Relaxed structures: NaMg14V

Biaxial strain was applied to NaMg14V in the (0001) plane. Positive strain is tensile. The atoms and the rest of the lattice relaxed, so that the only stress is the imposed one.

NaMg14V (P-6m2), spin-polarized, relaxed in PBEsol (VASP):
{"group": "P-6m2", "cell": {"a": 6.338, "c": 10.244}, "sites": [["Mg", "2i", "2/3", "1/3", 0.2535], ["Mg", "3j", 0.5011, 0.0021, 0], ["Mg", "3k", 0.0043, 0.5021, 0.5], ["Mg", "6n", 0.1643, 0.3286, 0.2382], ["Na", "1b", 0, 0, 0.5], ["V", "1a", 0, 0, 0]]}

NaMg14V (P-6m2), -0.8% biaxial strain in the (0001) plane, spin-polarized, relaxed in PBEsol (VASP):
{"group": "P-6m2", "cell": {"a": 6.287, "c": 10.289}, "sites": [["Mg", "2i", "2/3", "1/3", 0.2538], ["Mg", "3j", 0.501, 0.0019, 0], ["Mg", "3k", 0.004, 0.502, 0.5], ["Mg", "6n", 0.1645, 0.3289, 0.2384], ["Na", "1b", 0, 0, 0.5], ["V", "1a", 0, 0, 0]]}

NaMg14V (P-6m2), +0.8% biaxial strain in the (0001) plane, spin-polarized, relaxed in PBEsol (VASP):
{"group": "P-6m2", "cell": {"a": 6.389, "c": 10.203}, "sites": [["Mg", "2i", "2/3", "1/3", 0.2533], ["Mg", "3j", 0.5012, 0.0024, 0], ["Mg", "3k", 0.0046, 0.5023, 0.5], ["Mg", "6n", 0.1642, 0.3284, 0.2381], ["Na", "1b", 0, 0, 0.5], ["V", "1a", 0, 0, 0]]}

NaMg14V (P-6m2), +1.6% biaxial strain in the (0001) plane, spin-polarized, relaxed in PBEsol (VASP):
{"group": "P-6m2", "cell": {"a": 6.439, "c": 10.163}, "sites": [["Mg", "2i", "2/3", "1/3", 0.2532], ["Mg", "3j", 0.5014, 0.0027, 0], ["Mg", "3k", 0.005, 0.5025, 0.5], ["Mg", "6n", 0.1641, 0.3282, 0.238], ["Na", "1b", 0, 0, 0.5], ["V", "1a", 0, 0, 0]]}

NaMg14V (P-6m2), +1.6% biaxial strain in the (0001) plane, other dimensions held, spin-polarized, relaxed in PBEsol (VASP):
{"group": "P-6m2", "cell": {"a": 6.439, "c": 10.244}, "sites": [["Mg", "2i", "2/3", "1/3", 0.2534], ["Mg", "3j", 0.5014, 0.0027, 0], ["Mg", "3k", 0.0049, 0.5024, 0.5], ["Mg", "6n", 0.1641, 0.3282, 0.2377], ["Na", "1b", 0, 0, 0.5], ["V", "1a", 0, 0, 0]]}
